Relaxed structures: GaBPSb

In GaBPSb, every Ga atom was replaced by Al or In. Each began in the structure of GaBPSb, and the atoms and the lattice relaxed within its symmetry.

GaBPSb (R3m), relaxed in PBE (VASP):
{"group": "R3m", "cell": {"a": 3.806, "c": 18.822}, "sites": [["B", "3a", 0, 0, 0.0092], ["Ga", "3a", 0, 0, 0.4925], ["P", "3a", 0, 0, 0.1137], ["Sb", "3a", 0, 0, 0.6346]]}

GaBPSb (R3m), relaxed in PBE+D3(BJ) (Quantum ESPRESSO):
{"group": "R3m", "cell": {"a": 3.763, "c": 18.624}, "sites": [["B", "3a", 0, 0, 0.9911], ["Ga", "3a", 0, 0, 0.5071], ["P", "3a", 0, 0, 0.8862], ["Sb", "3a", 0, 0, 0.3656]]}

GaBPSb (R3m), relaxed in r2SCAN (VASP):
{"group": "R3m", "cell": {"a": 3.779, "c": 18.68}, "sites": [["B", "3a", 0, 0, 0.0092], ["Ga", "3a", 0, 0, 0.4925], ["P", "3a", 0, 0, 0.1142], ["Sb", "3a", 0, 0, 0.6341]]}

GaBPSb (R3m), relaxed in PBEsol+D3(BJ) (SIESTA):
{"group": "R3m", "cell": {"a": 3.75, "c": 18.548}, "sites": [["B", "3a", 0, 0, 0.0085], ["Ga", "3a", 0, 0, 0.4932], ["P", "3a", 0, 0, 0.1142], ["Sb", "3a", 0, 0, 0.6342]]}

AlBPSb (R3m), relaxed in PBE (VASP):
{"group": "R3m", "cell": {"a": 3.804, "c": 18.998}, "sites": [["Al", "3a", 0, 0, 0.4922], ["B", "3a", 0, 0, 0.0095], ["P", "3a", 0, 0, 0.1137], ["Sb", "3a", 0, 0, 0.6346]]}

AlBPSb (R3m), relaxed in PBE+D3(BJ) (Quantum ESPRESSO):
{"group": "R3m", "cell": {"a": 3.762, "c": 18.802}, "sites": [["Al", "3a", 0, 0, 0.4927], ["B", "3a", 0, 0, 0.0092], ["P", "3a", 0, 0, 0.1138], ["Sb", "3a", 0, 0, 0.6344]]}

AlBPSb (R3m), relaxed in PBEsol+D3(BJ) (SIESTA):
{"group": "R3m", "cell": {"a": 3.755, "c": 18.775}, "sites": [["Al", "3a", 0, 0, 0.4931], ["B", "3a", 0, 0, 0.0087], ["P", "3a", 0, 0, 0.1139], ["Sb", "3a", 0, 0, 0.6343]]}

InBPSb (R3m), relaxed in PBEsol+D3(BJ) (SIESTA):
{"group": "R3m", "cell": {"a": 3.885, "c": 19.524}, "sites": [["B", "3a", 0, 0, 0.0083], ["In", "3a", 0, 0, 0.4954], ["P", "3a", 0, 0, 0.1085], ["Sb", "3a", 0, 0, 0.6378]]}

AlBPSb (R3m), held on the lattice of GaBPSb, relaxed in PBE (VASP):
{"group": "R3m", "cell": {"a": 3.806, "c": 18.822}, "sites": [["Al", "3a", 0, 0, 0.4922], ["B", "3a", 0, 0, 0.0092], ["P", "3a", 0, 0, 0.114], ["Sb", "3a", 0, 0, 0.6346]]}

AlBPSb (R3m), held on the lattice of GaBPSb, relaxed in PBE+D3(BJ) (Quantum ESPRESSO):
{"group": "R3m", "cell": {"a": 3.762, "c": 18.623}, "sites": [["Al", "3a", 0, 0, 0.5074], ["B", "3a", 0, 0, 0.9911], ["P", "3a", 0, 0, 0.8859], ["Sb", "3a", 0, 0, 0.3656]]}

AlBPSb (R3m), held on the lattice of GaBPSb, relaxed in PBEsol+D3(BJ) (SIESTA):
{"group": "R3m", "cell": {"a": 3.75, "c": 18.548}, "sites": [["Al", "3a", 0, 0, 0.493], ["B", "3a", 0, 0, 0.0084], ["P", "3a", 0, 0, 0.1143], ["Sb", "3a", 0, 0, 0.6343]]}
